Triclinic C16H4F6As2S2 from first principles

C16H4F6As2S2 was built from C16H4F6N2S2 (P-1) by replacing N by As.

How was it computed?
The geometry is from HSE06+D3 (VASP, 520 eV cutoff) under symmetry constraints. Single-point runs followed with r2SCAN (our DFT code). Values from r2SCAN+D3(BJ) (our DFT code) and rVV10 (our DFT code) follow a separate relaxation.

Computing times, on virtual CPUs of a shared AMD EPYC server
Method | k-points | One run
HSE06+D3 (VASP) | 4×3×1 | not given
rVV10 (our DFT code) | 8×5×2 | 2 min on 1 CPU
r2SCAN+D3(BJ) (our DFT code) | 8×5×2 | 3.2 min on 2 CPUs
r2SCAN (our DFT code) | 8×5×2 | 1.8 min on 1 CPU
One run is the wall time to compute the 30-atom cell from scratch, at fixed geometry with those k-points, plus any analysis of its bands, orbitals and charges, which differs between methods. Semilocal runs correct the energies, forces and stresses of HSE06+D3 (VASP) for a coarse k-mesh, and a single run's time leaves them out.

The formation energy's elemental references include diamond-cubic C and the S8 molecule. HSE06+D3 (VASP): In tests on layered crystals, this functional mostly had a layer's own lattice within 1%, but put the layers 2 to 3% too far apart. The HSE06+D3 k-mesh is coarse, which can put its gap about 0.05 eV off.

Where are the atoms?
The crystal is triclinic, P-1 (No. 2), with a = 3.935 Å, b = 6.219 Å, c = 16.289 Å, α = 93.5°, β = 96.3°, γ = 98.0°. Its sites are H 2i (0.079, 0.569, 0.2305), 2i (0.831, 0.167, 0.4038); C 2i (0.083, 0.106, 0.0086), 2i (0.202, 0.930, 0.1467), 2i (0.332, 0.902, 0.2322), 2i (0.245, 0.703, 0.2666), 2i (0.364, 0.672, 0.3468), 2i (0.424, 0.162, 0.6034), 2i (0.668, 0.036, 0.3659), 2i (0.546, 0.063, 0.2851); As 2i (0.059, 0.294, 0.9224); F 2i (0.275, 0.481, 0.3786), 2i (0.311, 0.197, 0.5255), 2i (0.643, 0.259, 0.2570); S 2i (0.291, 0.174, 0.1054).

What does the calculation predict?
Method | Band gap (eV) | Formation energy (eV/atom) | Volume per atom (Å³)
HSE06+D3 | 1.79 | n/a | 13.04
r2SCAN+D3(BJ) | 1.22 | −0.315 | 12.54
r2SCAN | 1.34 | n/a | n/a
rVV10 | 0.97 | −0.324 | 12.55

In HSE06+D3 the gap is indirect.